Relaxed structures: SrAuSbTe3

In SrAuSbTe3, one Sb atom in 4 was replaced by Si, Ge or Bi. All runs used one cell of 24 atoms, in which the atoms and the lattice relaxed.

SrAuSbTe3 (P21/m), relaxed in PBEsol:
{"group": "P2_1/m", "cell": {"a": 8.769, "b": 4.382, "c": 9.634, "beta": 100.44}, "sites": [["Au", "2e", 0.0694, 0.75, 0.5848], ["Sb", "2e", 0.3376, 0.25, 0.8552], ["Sr", "2e", 0.166, 0.75, 0.2664], ["Te", "2e", 0.1065, 0.75, 0.8848], ["Te", "2e", 0.2601, 0.25, 0.5287], ["Te", "2e", 0.423, 0.25, 0.1693]]}

Si substituting for Sb in SrAuSbTe3 (P21/m), 1 in 4, relaxed in PBEsol:
24
Lattice="0 -8.6465 0 8.813 0 -0.0386 -1.7451 4.3233 9.4271" pbc="T T T"
Te 7.557 -7.468 1.064
Te 7.557 -3.34 1.064
Si 5.581 -5.404 1.324
Sb 5.576 -1.081 1.322
Te 3.5 -7.473 1.621
Te 3.5 -3.335 1.621
Sr 0.975 -1.081 2.302
Sr 0.984 -5.404 2.405
Au 7.401 -3.293 3.938
Au 7.401 1.131 3.938
Te 5.686 -5.404 4.291
Te 5.715 -1.081 4.419
Te 1.358 -3.209 4.971
Te 1.358 1.048 4.971
Au -0.367 -1.081 5.381
Au -0.263 -5.404 5.462
Sr 6.065 -3.264 6.96
Sr 6.065 1.102 6.96
Te 3.634 3.242 7.791
Te 3.676 -1.081 7.972
Sb 1.527 -3.2 8.125
Sb 1.527 1.038 8.125
Te -0.605 -1.081 8.323
Te -0.594 3.242 8.311

Si substituting for Sb in SrAuSbTe3 (P21/m), 1 in 4, relaxed in r2SCAN (doubtful: this method may have relaxed the cell to another structure than the given one):
24
Lattice="0 -8.7915 0 9.1261 0 -0.2961 -2.0811 4.3957 9.7634" pbc="T T T"
Te 7.841 -7.604 0.931
Te 7.841 -3.386 0.931
Si 5.896 -5.495 1.144
Sb 5.86 -1.099 1.215
Te 3.669 -7.655 1.438
Te 3.669 -3.335 1.438
Sr 1.152 -1.099 2.077
Sr 1.188 -5.495 2.21
Te 5.624 -5.495 4.406
Au 7.296 -3.445 4.374
Au 7.296 1.247 4.374
Te 5.835 -1.099 4.479
Te 1.29 -3.194 4.978
Au -0.44 -1.099 5.008
Te 1.29 0.996 4.978
Au -0.061 -5.495 5.106
Sr 5.865 -3.309 7.27
Sr 5.865 1.111 7.27
Te 3.415 3.297 8.068
Te 3.436 -1.099 8.174
Sb 1.229 -3.254 8.331
Sb 1.229 1.056 8.331
Te -0.868 3.297 8.48
Te -0.877 -1.099 8.596

Ge substituting for Sb in SrAuSbTe3 (P21/m), 1 in 4, relaxed in PBEsol:
24
Lattice="0 -8.6761 0 8.8544 0 -0.018 -1.7321 4.3381 9.4354" pbc="T T T"
Te 7.635 -7.552 1.092
Te 7.635 -3.293 1.092
Ge 5.602 -5.423 1.338
Sb 5.602 -1.085 1.341
Te 3.478 -7.549 1.617
Te 3.478 -3.296 1.617
Sr 0.991 -1.085 2.312
Sr 0.98 -5.423 2.383
Au 7.432 -3.281 3.97
Au 7.432 1.112 3.97
Te 5.752 -5.423 4.384
Te 5.769 -1.085 4.443
Te 1.36 -3.238 4.977
Te 1.36 1.069 4.977
Au -0.283 -5.423 5.436
Au -0.326 -1.085 5.386
Sr 6.12 -3.269 7.018
Sr 6.12 1.1 7.018
Te 3.667 3.254 7.824
Te 3.689 -1.085 7.911
Sb 1.552 -3.221 8.13
Sb 1.552 1.052 8.13
Te -0.573 -1.085 8.332
Te -0.556 3.254 8.308

Ge substituting for Sb in SrAuSbTe3 (P21/m), 1 in 4, relaxed in r2SCAN (doubtful: this method may have relaxed the cell to another structure than the given one):
24
Lattice="0 -8.7994 0 9.1574 0 -0.3084 -2.1 4.3997 9.7993" pbc="T T T"
Te 7.901 -7.669 0.924
Te 7.901 -3.33 0.924
Ge 5.894 -5.5 1.156
Sb 5.895 -1.1 1.206
Te 3.659 -7.674 1.427
Te 3.659 -3.325 1.427
Sr 1.171 -1.1 2.076
Sr 1.172 -5.5 2.193
Au 7.308 -3.297 4.412
Au 7.308 1.097 4.412
Te 5.766 -5.5 4.47
Te 5.767 -1.1 4.485
Te 1.293 -3.303 4.992
Au -0.234 -1.1 5.016
Te 1.293 1.104 4.992
Au -0.264 -5.5 5.087
Sr 5.864 -3.311 7.32
Sr 5.864 1.111 7.32
Te 3.414 -1.1 8.139
Te 3.402 3.3 8.097
Sb 1.212 -3.266 8.352
Sb 1.212 1.066 8.352
Te -0.875 3.3 8.509
Te -0.895 -1.1 8.602

Bi substituting for Sb in SrAuSbTe3 (P21/m), 1 in 4, relaxed in PBEsol:
24
Lattice="0 -8.7832 0 8.789 0 -0.016 -1.7149 4.3916 9.5073" pbc="T T T"
Te 7.688 -7.725 1.09
Te 7.688 -3.254 1.09
Bi 5.566 -5.49 1.389
Sb 5.573 -1.098 1.366
Te 3.393 -7.724 1.584
Te 3.393 -3.255 1.584
Sr 0.997 -5.49 2.521
Sr 1.003 -1.098 2.554
Au 7.466 -3.276 3.939
Au 7.466 1.081 3.939
Te 5.685 -5.49 4.524
Te 5.712 -1.098 4.464
Te 1.371 -3.305 5.02
Te 1.371 1.109 5.02
Au -0.412 -5.49 5.531
Au -0.378 -1.098 5.58
Sr 6.08 -3.283 6.974
Sr 6.08 1.088 6.974
Te 3.632 -1.098 7.839
Te 3.652 3.294 7.9
Sb 1.502 -3.301 8.108
Sb 1.502 1.106 8.108
Te -0.569 -1.098 8.411
Te -0.573 3.294 8.385
